Relaxed structures: TiAgAl2

In TiAgAl2, every Ag atom was replaced by Cu or Rh. Each began in the structure of TiAgAl2, and the atoms and the lattice relaxed within its symmetry.

TiAgAl2 (P4mm), relaxed in PBEsol (Quantum ESPRESSO):
{"group": "P4mm", "cell": {"a": 2.967, "c": 7.3}, "sites": [["Ag", "1a", 0, 0, 0.4871], ["Al", "1a", 0, 0, 0.9968], ["Al", "1b", 0.5, 0.5, 0.2529], ["Ti", "1b", 0.5, 0.5, 0.7632]]}

TiAgAl2 (P4mm), relaxed in OFR2 (VASP):
{"group": "P4mm", "cell": {"a": 2.948, "c": 7.386}, "sites": [["Ag", "1a", 0, 0, 0.4873], ["Al", "1a", 0, 0, 0.9984], ["Al", "1b", 0.5, 0.5, 0.2508], ["Ti", "1b", 0.5, 0.5, 0.7635]]}

TiAgAl2 (P4mm), relaxed in AM05 (SIESTA):
{"group": "P4mm", "cell": {"a": 2.978, "c": 7.215}, "sites": [["Ag", "1a", 0, 0, 0.4867], ["Al", "1a", 0, 0, 0.9991], ["Al", "1b", 0.5, 0.5, 0.2516], ["Ti", "1b", 0.5, 0.5, 0.7626]]}

TiCuAl2 (P4mm), relaxed in PBEsol (Quantum ESPRESSO):
{"group": "P4mm", "cell": {"a": 2.951, "c": 6.69}, "sites": [["Al", "1a", 0, 0, 0.0022], ["Al", "1b", 0.5, 0.5, 0.2793], ["Cu", "1a", 0, 0, 0.4796], ["Ti", "1b", 0.5, 0.5, 0.739]]}

TiCuAl2 (P4mm), relaxed in OFR2 (VASP):
{"group": "P4mm", "cell": {"a": 2.947, "c": 6.701}, "sites": [["Al", "1a", 0, 0, 0.0042], ["Al", "1b", 0.5, 0.5, 0.2783], ["Cu", "1a", 0, 0, 0.4782], ["Ti", "1b", 0.5, 0.5, 0.7393]]}

TiCuAl2 (P4mm), relaxed in AM05 (SIESTA):
{"group": "P4mm", "cell": {"a": 2.956, "c": 6.637}, "sites": [["Al", "1a", 0, 0, 0.0046], ["Al", "1b", 0.5, 0.5, 0.2775], ["Cu", "1a", 0, 0, 0.4788], ["Ti", "1b", 0.5, 0.5, 0.7391]]}

TiRhAl2 (P4mm), relaxed in PBEsol (Quantum ESPRESSO):
{"group": "P4mm", "cell": {"a": 3.119, "c": 6.011}, "sites": [["Al", "1a", 0, 0, 0.0017], ["Al", "1b", 0.5, 0.5, 0.2664], ["Rh", "1a", 0, 0, 0.4885], ["Ti", "1b", 0.5, 0.5, 0.7434]]}

TiRhAl2 (P4mm), relaxed in OFR2 (VASP):
{"group": "P4mm", "cell": {"a": 3.121, "c": 6.005}, "sites": [["Al", "1a", 0, 0, 0.0036], ["Al", "1b", 0.5, 0.5, 0.2654], ["Rh", "1a", 0, 0, 0.4872], ["Ti", "1b", 0.5, 0.5, 0.7438]]}

TiRhAl2 (P4mm), relaxed in AM05 (SIESTA):
{"group": "P4mm", "cell": {"a": 3.127, "c": 5.984}, "sites": [["Al", "1a", 0, 0, 0.003], ["Al", "1b", 0.5, 0.5, 0.2643], ["Rh", "1a", 0, 0, 0.4892], ["Ti", "1b", 0.5, 0.5, 0.7435]]}

TiRhAl2 (P4mm), held on the lattice of TiAgAl2, relaxed in r2SCAN (VASP):
{"group": "P4mm", "cell": {"a": 2.968, "c": 7.382}, "sites": [["Al", "1a", 0, 0, 0.9967], ["Al", "1b", 0.5, 0.5, 0.2871], ["Rh", "1a", 0, 0, 0.4804], ["Ti", "1b", 0.5, 0.5, 0.7357]]}

TiRhAl2 (P4mm), held on the lattice of TiAgAl2, relaxed in PBEsol (Quantum ESPRESSO):
{"group": "P4mm", "cell": {"a": 2.965, "c": 7.31}, "sites": [["Al", "1a", 0, 0, 0.9923], ["Al", "1b", 0.5, 0.5, 0.2882], ["Rh", "1a", 0, 0, 0.485], ["Ti", "1b", 0.5, 0.5, 0.7345]]}

TiRhAl2 (P4mm), held on the lattice of TiAgAl2, relaxed in OFR2 (VASP):
{"group": "P4mm", "cell": {"a": 2.948, "c": 7.386}, "sites": [["Al", "1a", 0, 0, 0.9948], ["Al", "1b", 0.5, 0.5, 0.2868], ["Rh", "1a", 0, 0, 0.4837], ["Ti", "1b", 0.5, 0.5, 0.7347]]}

TiRhAl2 (P4mm), held on the lattice of TiAgAl2, relaxed in AM05 (SIESTA):
{"group": "P4mm", "cell": {"a": 2.977, "c": 7.218}, "sites": [["Al", "1a", 0, 0, 0.9972], ["Al", "1b", 0.5, 0.5, 0.2836], ["Rh", "1a", 0, 0, 0.4841], ["Ti", "1b", 0.5, 0.5, 0.7351]]}
